Relaxed structures: CaWO4

The amount of Rh in CaWO4 was varied, by putting it in place of one W atom in cells of 48 and 24 atoms. In each cell the atoms and the lattice relaxed.

CaWO4 (I41/a), relaxed in PBEsol0:
{"group": "I4_1/a", "origin": 2, "cell": {"a": 5.202, "c": 11.198}, "sites": [["Ca", "4a", 0, 0.25, 0.125], ["O", "16f", 0.1551, 0.0099, 0.7116], ["W", "4b", 0, 0.25, 0.625]]}

Rh substituting for W in CaWO4 (I41/a), 12.5% Rh, spin-polarized, relaxed in r2SCAN:
48
Lattice="-7.4114 0 0.1054 -0.089 0 -7.3881 0 -11.3767 0" pbc="T T T"
O -6.243 -6.135 -6.754
O -2.51 -0.49 -6.807
O -3.198 -9.009 -6.733
O -6.956 -3.302 -6.694
Ca -1.004 -10.016 -6.451
W -1.004 -4.274 -6.451
Rh -4.71 -9.904 -6.399
Ca -4.71 -4.267 -6.399
O -6.222 -9.009 -6.065
O -2.464 -3.302 -6.104
O -3.177 -6.135 -6.043
O -6.91 -0.49 -5.991
O -0.66 -5.25 -4.992
O -4.397 -10.897 -4.932
O -1.376 -8.098 -4.938
O -5.074 -2.404 -4.87
W -2.831 -7.113 -4.587
Ca -2.835 -1.425 -4.587
Ca -6.539 -7.099 -4.517
W -6.535 -1.429 -4.524
O -0.585 -2.4 -4.273
O -1.309 -10.932 -4.207
O -4.304 -8.065 -4.242
O -5.012 -5.234 -4.158
O -2.485 -6.137 -3.129
O -3.203 -3.283 -3.052
O -6.179 -0.432 -3.077
O -6.913 -8.967 -2.997
W -0.96 -9.946 -2.757
Ca -0.96 -4.263 -2.757
Ca -4.666 -9.91 -2.705
W -4.666 -4.253 -2.705
O -2.418 -8.967 -2.413
O -6.128 -3.283 -2.358
O -6.846 -6.137 -2.28
O -3.153 -0.432 -2.332
O -0.611 -10.932 -1.308
O -4.319 -5.234 -1.251
O -5.027 -8.065 -1.168
O -1.334 -2.4 -1.241
Ca -2.793 -7.099 -0.893
W -2.796 -1.429 -0.885
W -6.5 -7.113 -0.822
Ca -6.496 -1.425 -0.822
O -0.543 -8.098 -0.577
O -4.934 -10.897 -0.478
O -1.259 -5.25 -0.522
O -4.257 -2.404 -0.539

Rh substituting for W in CaWO4 (I41/a), 12.5% Rh, spin-polarized, relaxed in PBEsol:
48
Lattice="-7.4102 0 0.1256 -0.0681 0 -7.3309 0 -11.2918 0" pbc="T T T"
O -3.146 -8.923 -6.651
O -6.228 -6.089 -6.676
O -2.474 -0.491 -6.737
O -6.923 -3.266 -6.614
Ca -0.986 -9.952 -6.399
W -0.986 -4.23 -6.399
Rh -4.691 -9.763 -6.336
Ca -4.691 -4.238 -6.336
O -2.459 -3.266 -6.058
O -6.235 -8.923 -6.021
O -3.154 -6.089 -5.996
O -6.908 -0.491 -5.935
O -4.411 -10.821 -4.899
O -1.343 -8.055 -4.881
O -0.649 -5.218 -4.944
O -5.048 -2.405 -4.811
W -2.817 -7.083 -4.548
Ca -6.527 -7.041 -4.458
W -6.521 -1.433 -4.473
Ca -2.827 -1.407 -4.548
O -1.297 -10.852 -4.173
O -4.308 -8.029 -4.224
O -0.586 -2.395 -4.245
O -4.998 -5.202 -4.118
O -2.484 -6.09 -3.096
O -3.181 -3.243 -3.01
O -6.167 -0.421 -3.032
O -6.886 -8.88 -2.941
Ca -4.657 -9.847 -2.671
W -0.952 -9.849 -2.733
W -4.657 -4.206 -2.671
Ca -0.952 -4.23 -2.733
O -2.427 -8.88 -2.4
O -6.133 -3.243 -2.331
O -3.146 -0.421 -2.309
O -6.829 -6.09 -2.245
O -0.607 -10.852 -1.294
O -4.316 -5.202 -1.223
O -1.318 -2.395 -1.222
O -5.006 -8.029 -1.118
Ca -2.787 -7.041 -0.883
W -2.793 -1.433 -0.868
W -6.497 -7.083 -0.793
Ca -6.487 -1.407 -0.793
O -0.561 -8.055 -0.585
O -1.254 -5.218 -0.523
O -4.266 -2.405 -0.531
O -4.903 -10.821 -0.442

Rh substituting for W in CaWO4 (I41/a), 12.5% Rh, spin-polarized, relaxed in PBEsol0:
48
Lattice="-7.3649 0 0.1141 -0.0788 0 -7.3175 0 -11.2423 0" pbc="T T T"
O -6.203 -6.063 -6.681
O -2.479 -0.489 -6.74
O -3.171 -8.899 -6.649
O -6.901 -3.259 -6.609
Ca -0.99 -9.902 -6.389
W -0.99 -4.221 -6.389
Rh -4.672 -9.756 -6.332
Ca -4.672 -4.218 -6.332
O -2.443 -3.259 -6.054
O -6.173 -8.899 -6.014
O -3.141 -6.063 -5.982
O -6.865 -0.489 -5.923
O -4.379 -10.765 -4.903
O -1.357 -8.011 -4.877
O -0.659 -5.195 -4.943
O -5.034 -2.383 -4.807
Ca -6.491 -7.011 -4.461
W -2.806 -7.037 -4.539
W -6.491 -1.422 -4.471
Ca -2.813 -1.406 -4.543
O -1.29 -10.804 -4.163
O -4.274 -7.98 -4.21
O -0.582 -2.382 -4.24
O -4.967 -5.174 -4.112
O -2.475 -6.061 -3.095
O -3.176 -3.233 -3.006
O -6.142 -0.423 -3.041
O -6.862 -8.851 -2.948
Ca -4.633 -9.799 -2.673
W -0.95 -9.819 -2.73
W -4.633 -4.192 -2.673
Ca -0.95 -4.212 -2.73
O -2.404 -8.851 -2.397
O -6.791 -6.061 -2.25
O -6.089 -3.233 -2.339
O -3.123 -0.423 -2.304
O -0.61 -10.804 -1.296
O -4.298 -5.174 -1.234
O -1.318 -2.382 -1.22
O -4.991 -7.98 -1.136
Ca -2.774 -7.011 -0.884
W -2.774 -1.422 -0.874
W -6.459 -7.037 -0.807
Ca -6.453 -1.406 -0.802
O -0.544 -8.011 -0.583
O -1.241 -5.195 -0.517
O -4.231 -2.383 -0.539
O -4.886 -10.765 -0.442

Rh substituting for W in CaWO4 (I41/a), 25% Rh, spin-polarized, relaxed in r2SCAN:
24
Lattice="-0.0418 -5.7082 -3.6857 -0.0418 5.7082 -3.6857 7.4028 0 -0.1104" pbc="T T T"
O 4.899 -0.491 -6.909
Ca 6.404 1.369 -6.547
O 0.506 -0.491 -6.073
O 2.353 -2.379 -4.967
O 3.027 0.495 -5.017
O 6.027 3.289 -5.048
Ca 4.574 -1.423 -4.691
W 0.878 -1.437 -4.608
Ca 0.873 4.285 -4.606
O 6.823 -2.419 -4.36
O 6.097 0.439 -4.311
O 3.095 3.329 -4.33
O 1.233 -0.437 -3.164
O 4.249 -3.326 -3.129
O 0.499 2.402 -3.1
W 6.446 1.424 -2.861
Rh 2.745 -4.243 -2.806
Ca 2.745 1.477 -2.806
O 1.241 -3.326 -2.483
O 4.99 2.402 -2.511
O 4.257 -0.437 -2.447
O 6.795 0.439 -1.411
W 4.611 -1.437 -1.003
O 2.462 0.495 -0.595

Rh substituting for W in CaWO4 (I41/a), 25% Rh, spin-polarized, relaxed in PBEsol:
24
Lattice="-0.0398 -5.6685 -3.6693 -0.0398 5.6685 -3.6693 7.3763 0 -0.1137" pbc="T T T"
O 4.886 -0.482 -6.874
Ca 6.385 1.358 -6.521
O 0.507 -0.482 -6.054
O 3.008 0.485 -4.988
O 6.019 3.251 -5.022
O 2.36 -2.367 -4.949
Ca 4.559 -1.414 -4.673
W 0.877 -1.432 -4.587
Ca 0.873 4.255 -4.585
O 6.79 -2.417 -4.35
O 6.08 0.425 -4.303
O 3.073 3.301 -4.31
O 4.242 -3.286 -3.095
O 1.225 -0.424 -3.143
O 0.509 2.395 -3.082
W 6.424 1.415 -2.851
Rh 2.736 -4.213 -2.795
Ca 2.736 1.468 -2.795
O 1.231 -3.286 -2.494
O 4.964 2.395 -2.507
O 4.247 -0.424 -2.446
O 6.768 0.425 -1.4
W 4.595 -1.432 -1.002
O 2.464 0.485 -0.601

Rh substituting for W in CaWO4 (I41/a), 25% Rh, spin-polarized, relaxed in HSE06:
24
Lattice="-0.0484 -5.7505 -3.7053 -0.0484 5.7505 -3.7053 7.4088 0 -0.0978" pbc="T T T"
O 4.901 -0.5 -6.947
Ca 6.398 1.382 -6.57
O 0.486 -0.5 -6.095
O 3.03 0.516 -5.052
O 6.005 3.326 -5.073
O 2.331 -2.374 -5.012
Ca 4.571 -1.438 -4.707
W 0.869 -1.437 -4.635
Ca 0.864 4.313 -4.629
O 6.84 -2.424 -4.361
O 6.086 0.451 -4.311
O 3.105 3.376 -4.324
O 1.233 -0.451 -3.194
O 4.214 -3.372 -3.148
O 0.478 2.404 -3.129
W 6.446 1.424 -2.865
Rh 2.742 -4.301 -2.816
Ca 2.742 1.493 -2.816
O 1.27 -3.372 -2.483
O 5.006 2.404 -2.502
O 4.251 -0.451 -2.438
O 6.807 0.451 -1.418
W 4.614 -1.437 -0.996
O 2.454 0.516 -0.58

Rh substituting for W in CaWO4 (I41/a), 25% Rh, spin-polarized, relaxed in PBEsol0 (doubtful: this method may have relaxed the cell to another structure than the given one):
24
Lattice="0.1069 -5.5565 -3.4871 0.1069 5.5565 -3.4871 7.6038 0 -0.4055" pbc="T T T"
O 5.28 -0.545 -6.813
Ca 6.84 1.294 -6.457
O 0.797 -0.545 -5.696
O 3.287 0.539 -4.963
O 6.546 3.156 -4.85
Ca 4.875 -1.339 -4.661
W 4.89 3.914 -4.671
O 2.738 -2.413 -4.558
O 7.027 -2.4 -4.577
O 3.232 3.143 -4.464
W 1.08 -1.643 -4.351
Ca 1.095 4.217 -4.36
O 6.453 0.502 -4.305
O 1.37 -0.508 -3.038
W 6.733 1.61 -2.97
O 4.612 -3.143 -2.905
Rh 2.932 -3.82 -2.767
Ca 2.932 1.359 -2.767
O 0.765 2.394 -2.755
O 5.098 2.394 -2.779
O 1.252 -3.143 -2.63
O 4.493 -0.508 -2.497
O 7.014 0.502 -1.635
O 2.576 0.539 -0.571
